CaCo3Ti4O12 (Im-3)

The starting structure is that of CaCu3Ti4O12 (Im-3), with Cu replaced by Co.

VASP relaxed the atoms and the lattice in PBE+U, with PBE PAW potentials (O, Ca_pv, Ti_pv, Co), a 520 eV cutoff, Gaussian smearing of 0.05 eV, U = 3.32 eV on Co d and 4×4×4 k-points along the computed cell's own vectors. r2SCAN was run once at that geometry, with no U, from the same starting spins. The spins are collinear and spin–orbit coupling is left out, so no moment has an orbital part. An atom's moment is the part within a sphere round it, so the atoms' moments needn't add up to the cell's. In a test, such moments on V to Ni lay typically 0.2 to 0.4 μB from measured ordered moments. In a test, a search of spin orders like the one below ended with antiparallel spins for three in four known antiferromagnets, and with parallel ones for seven in eight ferromagnets.

Computing times, on virtual CPUs of a shared Intel Xeon server
Method | k-points | Work | Runs | Total CPU time
PBE+U (VASP) | 4×4×4 | 1 cell of 20 atoms, relaxed | 3 | 33 min
r2SCAN (VASP) | 4×4×4 | 1 cell of 20 atoms, fixed geometry | 1 | 15 min
A total includes any relaxation, mostly from another method's geometry, and further runs for band edges, spin states, other properties or references, whose cells and meshes can differ.

The PBE+U formation energy is against the pure elements, each relaxed by the same method but with no U on Co. It includes the fitted corrections of Wang et al. (2021) that the Materials Project uses: −0.687 eV for each O and −1.638 eV for each Co. In a test on known compounds, such values lay typically 0.05 eV per atom from measured enthalpies, and over 0.18 in one case of ten. It doesn't show whether the crystal is stable against other compounds.

The crystal is cubic, Im-3 (No. 204), with a = 7.498 Å. These and the sites are of the conventional cell, and the computed one has 20 atoms.

Element | Site | Position | Spin moment in PBE+U (μB) | Spin moment in r2SCAN (μB)
O | 24g | 0, 0.3002, 0.1836 | 0.04 | 0.05
Ca | 2a | 0, 0, 0 | 0.01 | 0.01
Ti | 8c | 1/4, 1/4, 1/4 | 0.06 | 0.05
Co | 6b | 0, 0, 1/2 | 2.70 | 2.66

Property | Method and value
Net spin moment of the 20-atom cell | PBE+U gives 9.00 μB, r2SCAN gives 9.00 μB
Formation energy | PBE+U gives −2.828 eV/atom
Volume | PBE+U gives 10.54 Å³ per atom

In PBE+U the state given has parallel spins, and a gap at the computed k-points. Its spins started with sizes of 0.6 μB on Ti and 4 μB on Co. The crystal was first relaxed from a start with parallel spins, and one other pattern of signs was then tried at that geometry. The first state is the one given. The other had antiparallel spins that don't cancel, with a net moment of 3.00 μB for this cell, and lay within 1 meV per atom of Co of it, above or below. So small a difference leaves the true order open. The relaxation kept the symmetry of the atoms and their starting spins. Any distortions of under 0.02 Å were then averaged out.

The measured lattice constant a is 7.4398 Å (Amano Patino et al., 2022), while PBE+U gives 7.498 Å. The measured ordered moment of Co is 3.76 μB at 2 K (Amano Patino et al., 2022; it includes the orbital moment), while PBE+U gives 2.70 μB.